Relaxed structures: Y5Ga3

In Y5Ga3, every Y atom was replaced by Sc, La or Hf. Each began in the structure of Y5Ga3, and the atoms and the lattice relaxed within its symmetry.

Y5Ga3 (P63/mcm), unstable to distortion according to a learned potential, relaxed in r2SCAN (VASP):
{"group": "P6_3/mcm", "cell": {"a": 8.61, "c": 6.578}, "sites": [["Ga", "6g", 0, 0.3986, 0.75], ["Y", "4d", "1/3", "2/3", 0], ["Y", "6g", 0, 0.2476, 0.25]]}

Y5Ga3 (P63/mcm), unstable to distortion according to a learned potential, relaxed in PBEsol (VASP):
{"group": "P6_3/mcm", "cell": {"a": 8.495, "c": 6.469}, "sites": [["Ga", "6g", 0, 0.4011, 0.75], ["Y", "4d", "1/3", "2/3", 0], ["Y", "6g", 0, 0.2442, 0.25]]}

Sc5Ga3 (P63/mcm), unstable to distortion according to a learned potential, relaxed in r2SCAN (VASP):
{"group": "P6_3/mcm", "cell": {"a": 8.083, "c": 5.946}, "sites": [["Ga", "6g", 0, 0.3984, 0.75], ["Sc", "4d", "1/3", "2/3", 0], ["Sc", "6g", 0, 0.2433, 0.25]]}

Sc5Ga3 (P63/mcm), unstable to distortion according to a learned potential, relaxed in PBEsol (VASP):
{"group": "P6_3/mcm", "cell": {"a": 8.014, "c": 5.858}, "sites": [["Ga", "6g", 0, 0.3997, 0.75], ["Sc", "4d", "1/3", "2/3", 0], ["Sc", "6g", 0, 0.241, 0.25]]}

La5Ga3 (P63/mcm), unstable to distortion according to a learned potential, relaxed in PBEsol (VASP) (doubtful: it relaxed to a cell whose proportions differ from the given one's by over 8%):
{"group": "P6_3/mcm", "cell": {"a": 8.957, "c": 6.674}, "sites": [["Ga", "6g", 0, 0.3983, 0.75], ["La", "4d", "1/3", "2/3", 0], ["La", "6g", 0, 0.244, 0.25]]}

Hf5Ga3 (P63/mcm), relaxed in r2SCAN (VASP):
{"group": "P6_3/mcm", "cell": {"a": 7.943, "c": 5.674}, "sites": [["Ga", "6g", 0, 0.3926, 0.75], ["Hf", "4d", "1/3", "2/3", 0], ["Hf", "6g", 0, 0.2428, 0.25]]}

Hf5Ga3 (P63/mcm), relaxed in PBEsol (VASP):
{"group": "P6_3/mcm", "cell": {"a": 7.905, "c": 5.616}, "sites": [["Ga", "6g", 0, 0.3935, 0.75], ["Hf", "4d", "1/3", "2/3", 0], ["Hf", "6g", 0, 0.2414, 0.25]]}

Hf5Ga3 (P63/mcm), held on the lattice of Y5Ga3, relaxed in r2SCAN (VASP):
{"group": "P6_3/mcm", "cell": {"a": 8.611, "c": 6.575}, "sites": [["Ga", "6g", 0, 0.388, 0.75], ["Hf", "4d", "1/3", "2/3", 0], ["Hf", "6g", 0, 0.2572, 0.25]]}

Hf5Ga3 (P63/mcm), held on the lattice of Y5Ga3, relaxed in PBEsol (VASP):
{"group": "P6_3/mcm", "cell": {"a": 8.495, "c": 6.469}, "sites": [["Ga", "6g", 0, 0.39, 0.75], ["Hf", "4d", "1/3", "2/3", 0], ["Hf", "6g", 0, 0.2539, 0.25]]}
